Relaxed structures: CoCuAl

One point defect at a time was put into CoCuAl: Co-on-Al antisite; Co vacancy; Cu vacancy. The perfect cell has 27 atoms. Its lattice was held, and the atoms relaxed.

CoCuAl (P3m1), spin-polarized, relaxed in r2SCAN (VASP):
{"group": "P3m1", "cell": {"a": 2.641, "c": 6.084}, "sites": [["Al", "1b", "1/3", "2/3", 0.3406], ["Co", "1c", "2/3", "1/3", 0.6618], ["Cu", "1a", 0, 0, 0.9976]]}

A neutral Co-on-Al antisite in CoCuAl (P3m1), 27-atom cell, spin-polarized, relaxed in r2SCAN (VASP):
{"group": "R3m", "cell": {"a": 7.924, "c": 18.251}, "sites": [["Al", "3a", 0, 0, 0.3302], ["Al", "3a", 0, 0, 0.9988], ["Al", "18c", 0.0083, 0.3414, 0.3312], ["Co", "3a", 0, 0, 0.6644], ["Co", "9b", 0.1085, 0.2171, 0.5547], ["Co", "9b", 0.1102, 0.5551, 0.5583], ["Co", "9b", 0.1105, 0.5553, 0.8908], ["Cu", "9b", 0.2205, 0.1102, 0.7797], ["Cu", "9b", 0.2215, 0.4429, 0.1106], ["Cu", "9b", 0.2216, 0.4431, 0.779]]}

A neutral Co-on-Al antisite in CoCuAl (P3m1), 27-atom cell, spin-polarized, relaxed in PBEsol (VASP):
{"group": "R3m", "cell": {"a": 7.891, "c": 17.934}, "sites": [["Al", "3a", 0, 0, 0.3326], ["Al", "3a", 0, 0, 0.6604], ["Al", "18c", 0.0104, 0.3435, 0.6635], ["Co", "3a", 0, 0, 0.9992], ["Co", "9b", 0.1062, 0.2125, 0.8885], ["Co", "9b", 0.1067, 0.5533, 0.2233], ["Co", "9b", 0.1108, 0.5554, 0.8928], ["Cu", "9b", 0.2206, 0.1103, 0.1143], ["Cu", "9b", 0.2212, 0.4424, 0.1132], ["Cu", "9b", 0.222, 0.4439, 0.4434]]}

A neutral Co vacancy in CoCuAl (P3m1), 27-atom cell, spin-polarized, relaxed in r2SCAN (VASP):
{"group": "R3m", "cell": {"a": 7.924, "c": 18.251}, "sites": [["Al", "9b", 0.2211, 0.1105, 0.771], ["Al", "9b", 0.2218, 0.4436, 0.7753], ["Al", "9b", 0.2222, 0.4444, 0.1119], ["Co", "3a", 0, 0, 0.0009], ["Co", "3a", 0, 0, 0.3373], ["Co", "18c", 0.0025, 0.3414, 0.668], ["Cu", "9b", 0.1089, 0.5545, 0.2252], ["Cu", "9b", 0.1102, 0.2203, 0.8878], ["Cu", "9b", 0.1108, 0.2217, 0.2239]]}

A neutral Co vacancy in CoCuAl (P3m1), 27-atom cell, spin-polarized, relaxed in PBEsol (VASP):
{"group": "R3m", "cell": {"a": 7.891, "c": 17.934}, "sites": [["Al", "9b", 0.2218, 0.1109, 0.4481], ["Al", "9b", 0.2219, 0.4438, 0.4328], ["Al", "9b", 0.222, 0.444, 0.7724], ["Co", "3a", 0, 0, 0.3408], ["Co", "3a", 0, 0, 0.9986], ["Co", "18c", 0.0182, 0.3349, 0.002], ["Cu", "9b", 0.1074, 0.5537, 0.2294], ["Cu", "9b", 0.1096, 0.2192, 0.225], ["Cu", "9b", 0.1099, 0.2197, 0.8858]]}

A neutral Cu vacancy in CoCuAl (P3m1), 27-atom cell, spin-polarized, relaxed in r2SCAN (VASP):
{"group": "R3m", "cell": {"a": 7.924, "c": 18.251}, "sites": [["Al", "9b", 0.1096, 0.5548, 0.5526], ["Al", "9b", 0.1099, 0.555, 0.221], ["Al", "9b", 0.111, 0.2219, 0.2199], ["Co", "9b", 0.2184, 0.1092, 0.1118], ["Co", "9b", 0.221, 0.442, 0.4452], ["Co", "9b", 0.2216, 0.4431, 0.1134], ["Cu", "3a", 0, 0, 0.3347], ["Cu", "3a", 0, 0, 0.668], ["Cu", "18c", 0.0014, 0.3315, 0.0007]]}

A neutral Cu vacancy in CoCuAl (P3m1), 27-atom cell, spin-polarized, relaxed in PBEsol (VASP):
{"group": "R3m", "cell": {"a": 7.891, "c": 17.934}, "sites": [["Al", "9b", 0.1095, 0.5548, 0.551], ["Al", "9b", 0.1098, 0.5549, 0.2197], ["Al", "9b", 0.1111, 0.5555, 0.8867], ["Co", "9b", 0.213, 0.1065, 0.1119], ["Co", "9b", 0.2203, 0.4407, 0.1141], ["Co", "9b", 0.2214, 0.4429, 0.4454], ["Cu", "3a", 0, 0, 0.3362], ["Cu", "3a", 0, 0, 0.6682], ["Cu", "18c", 0.0011, 0.3311, 0.0013]]}
